Computed properties of MnNi3N (P4/mmm)

MnNi3N was modelled from MnFe3N (P4/mmm; itself made from Fe4N by substitution) by replacing Fe by Ni.

Structure relaxed by PBEsol in the program VASP. Relaxed separately: the machine-learned potential SevenNet-l3i5.

Computing times, on virtual CPUs of a shared server
Method | k-points | One run
PBEsol (VASP) | 9×9×10 | 3.3 min on 1 CPU
SevenNet-l3i5 | n/a | under 1 s on 1 CPU
One run is the wall time to compute the 5-atom cell from scratch, at fixed geometry with those k-points, plus any analysis of its bands, orbitals and charges, which differs between methods.

The density of states is a broadened average over interpolated bands, and can be 20% or more from the value at the Fermi level itself. The formation energy's elemental references include antiferromagnetic fcc Mn. Bulk MnNi3N was computed with parallel spins. At its relaxed geometry under PBEsol, the lower of two antiparallel starts ends within 15 meV per magnetic atom, so the true order is left open.

data_MnNi3N
_symmetry_space_group_name_H-M 'P4/mmm'
_symmetry_Int_Tables_number 123
_cell_length_a 3.692
_cell_length_b 3.692
_cell_length_c 3.734
_cell_angle_alpha 90
_cell_angle_beta 90
_cell_angle_gamma 90
loop_
_atom_site_label
_atom_site_fract_x
_atom_site_fract_y
_atom_site_fract_z
N1 0.5 0.5 0.5
Mn1 0.5 0.5 0
Ni1 0 0.5 0.5
Ni2 0 0 0

Formation energy (eV/atom): PBEsol gives −0.110, SevenNet-l3i5 gives −0.053
Spin moment per atom (μB): PBEsol gives 0.74
Volume per atom (Å³): PBEsol gives 10.18, SevenNet-l3i5 gives 10.61
Bulk modulus (GPa): SevenNet-l3i5 gives 121
Density of states at E_F (states/eV per atom): PBEsol gives 0.99

It has no band gap in PBEsol, and the states at the Fermi level are mainly Ni d and Mn d. In GPAW, PBEsol gives a formation energy of −0.066 eV/atom.

At 0 K, SevenNet-l3i5 finds it unstable, with imaginary vibration at the zone centre (down to 286i cm⁻¹).